Relaxed structures: NiCu3O6

In NiCu3O6, one Cu atom in 9 (site 1 of 2) was replaced by Mn or Cd. All runs used one cell of 30 atoms, in which the atoms and the lattice relaxed.

NiCu3O6 (Cmmm), spin-polarized, relaxed in r2SCAN:
{"group": "Cmmm", "cell": {"a": 7.14, "b": 9.493, "c": 2.875}, "sites": [["Cu", "2a", 0, 0, 0], ["Cu", "4f", 0.25, 0.25, 0.5], ["Ni", "2b", 0, 0.5, 0], ["O", "4j", 0, 0.3709, 0.5], ["O", "8p", 0.1852, 0.129, 0]]}

NiCu3O6 (Cmmm), spin-polarized, relaxed in PBEsol (doubtful):
{"group": "Cmmm", "cell": {"a": 7.193, "b": 9.465, "c": 2.857}, "sites": [["Cu", "2a", 0, 0, 0], ["Cu", "4f", 0.25, 0.25, 0.5], ["Ni", "2b", 0, 0.5, 0], ["O", "4j", 0, 0.3736, 0.5], ["O", "8p", 0.1864, 0.1305, 0]]}

NiCu3O6 (Cmmm), spin-polarized, relaxed in HSE06:
{"group": "Cmmm", "cell": {"a": 7.01, "b": 9.441, "c": 2.912}, "sites": [["Cu", "2a", 0, 0, 0], ["Cu", "4f", 0.25, 0.25, 0.5], ["Ni", "2b", 0, 0.5, 0], ["O", "4j", 0, 0.3692, 0.5], ["O", "8p", 0.1865, 0.1277, 0]]}

Mn substituting for Cu (site 1 of 2) in NiCu3O6 (Cmmm), 1 in 9, spin-polarized, relaxed in r2SCAN:
{"group": "C2/m", "cell": {"a": 9.241, "b": 9.536, "c": 7.792, "beta": 120.2}, "sites": [["Cu", "4e", 0.25, 0.25, 0], ["Cu", "4i", 0.173, 0.5, 0.6736], ["Cu", "8j", 0.081, 0.2526, 0.3353], ["Mn", "2a", 0, 0, 0], ["Ni", "2b", 0, 0.5, 0], ["Ni", "4i", 0.1734, 0, 0.6544], ["O", "4h", 0, 0.1299, 0.5], ["O", "8j", 0.0672, 0.1333, 0.8824], ["O", "8j", 0.113, 0.3713, 0.7968], ["O", "8j", 0.1614, 0.373, 0.1777], ["O", "8j", 0.2311, 0.3722, 0.5477]]}

Mn substituting for Cu (site 1 of 2) in NiCu3O6 (Cmmm), 1 in 9, spin-polarized, relaxed in PBEsol (doubtful):
{"group": "C2/m", "cell": {"a": 9.175, "b": 9.514, "c": 7.75, "beta": 120.11}, "sites": [["Cu", "4e", 0.25, 0.25, 0], ["Cu", "4i", 0.166, 0.5, 0.6684], ["Cu", "8j", 0.0841, 0.2506, 0.3326], ["Mn", "2a", 0, 0, 0], ["Ni", "2b", 0, 0.5, 0], ["Ni", "4i", 0.1646, 0, 0.668], ["O", "4h", 0, 0.1252, 0.5], ["O", "8j", 0.0571, 0.1287, 0.8766], ["O", "8j", 0.1021, 0.3705, 0.7912], ["O", "8j", 0.1693, 0.3736, 0.1648], ["O", "8j", 0.2275, 0.3678, 0.5458]]}

Cd substituting for Cu (site 1 of 2) in NiCu3O6 (Cmmm), 1 in 9, spin-polarized, relaxed in r2SCAN:
{"group": "C2/m", "cell": {"a": 9.343, "b": 9.653, "c": 7.955, "beta": 121.46}, "sites": [["Cd", "2a", 0, 0, 0], ["Cu", "4e", 0.25, 0.25, 0], ["Cu", "4i", 0.1761, 0.5, 0.6724], ["Cu", "8j", 0.0792, 0.2557, 0.3413], ["Ni", "2b", 0, 0.5, 0], ["Ni", "4i", 0.1741, 0, 0.6554], ["O", "4h", 0, 0.1287, 0.5], ["O", "8j", 0.0704, 0.1412, 0.8644], ["O", "8j", 0.1175, 0.3727, 0.795], ["O", "8j", 0.1584, 0.3746, 0.1792], ["O", "8j", 0.2337, 0.3718, 0.5496]]}

Cd substituting for Cu (site 1 of 2) in NiCu3O6 (Cmmm), 1 in 9, spin-polarized, relaxed in PBEsol (doubtful):
{"group": "C2/m", "cell": {"a": 9.385, "b": 9.65, "c": 8.061, "beta": 122.78}, "sites": [["Cd", "2a", 0, 0, 0], ["Cu", "4e", 0.25, 0.25, 0], ["Cu", "4i", 0.1708, 0.5, 0.6636], ["Cu", "8j", 0.0804, 0.2553, 0.3409], ["Ni", "2b", 0, 0.5, 0], ["Ni", "4i", 0.1697, 0, 0.6635], ["O", "4h", 0, 0.1231, 0.5], ["O", "8j", 0.0665, 0.1408, 0.8596], ["O", "8j", 0.1134, 0.3706, 0.786], ["O", "8j", 0.1615, 0.3775, 0.1705], ["O", "8j", 0.2325, 0.3689, 0.5462]]}

Cd substituting for Cu (site 1 of 2) in NiCu3O6 (Cmmm), 1 in 9, spin-polarized, relaxed in HSE06:
{"group": "C2/m", "cell": {"a": 9.363, "b": 9.549, "c": 7.962, "beta": 121.17}, "sites": [["Cd", "2a", 0, 0, 0], ["Cu", "4e", 0.25, 0.25, 0], ["Cu", "4i", 0.1782, 0.5, 0.6756], ["Cu", "8j", 0.0784, 0.2574, 0.3396], ["Ni", "2b", 0, 0.5, 0], ["Ni", "4i", 0.1761, 0, 0.6505], ["O", "4h", 0, 0.1317, 0.5], ["O", "8j", 0.072, 0.1406, 0.8681], ["O", "8j", 0.1213, 0.3723, 0.7983], ["O", "8j", 0.1556, 0.3747, 0.1863], ["O", "8j", 0.2344, 0.3719, 0.5538]]}
